Mo3Cr3Sn2 (R32)

This crystal was built from Mo3Cr3Si2 (R32) by replacing Si by Sn.

How was it computed?
GPAW relaxed the cell in PBEsol, with GPAW's PBE PAW data sets, plane waves to 550 eV, Gaussian smearing of 0.1 eV. A copy was also relaxed with the machine-learned potential PET-OMat-S and r2SCAN (VASP).

Computing times, on virtual CPUs of a shared server
Method | k-points | One run
PBEsol (GPAW) | 8×8×8 | 1.9 min on 4 CPUs
r2SCAN (VASP) | 8×8×8 | not given
PET-OMat-S | n/a | under 1 s on 1 CPU
One run is the wall time to compute the 8-atom cell from scratch, at fixed geometry with those k-points, plus any analysis of its bands, orbitals and charges, which differs between methods.

The density of states is a broadened average over interpolated bands, and can be 20% or more from the value at the Fermi level itself. The properties listed below are for a state with no moment on Cr.

Where are the atoms?
The crystal is trigonal (R32). Its primitive cell in extended XYZ format, in Å:
8
Lattice="2.8139 3.4853 -2.0122 2.8139 0 4.0245 2.8139 -3.4853 -2.0122" pbc="T T T"
Sn 6.464 0 0
Sn 1.977 0 0
Cr 2.814 -1.662 -2.012
Cr 2.814 2.574 -0.433
Cr 2.814 -0.912 2.445
Mo 4.221 -1.69 0
Mo 4.221 0.845 -1.464
Mo 4.221 0.845 1.464

What does the calculation predict?
Formation energy (eV/atom): PET-OMat-S gives 0.212, r2SCAN gives 0.292
Volume per atom (Å³): PBEsol gives 14.80, PET-OMat-S gives 15.34, r2SCAN gives 15.08
Bulk modulus (GPa): PET-OMat-S gives 146
Density of states at E_F (states/eV per atom): PBEsol gives 0.82, r2SCAN gives 0.76

It has no band gap in PBEsol, and the states at the Fermi level are mainly Cr d and Mo d.

What is known of its stability?
At 0 K, PET-OMat-S finds no imaginary vibration in a supercell of 64 atoms.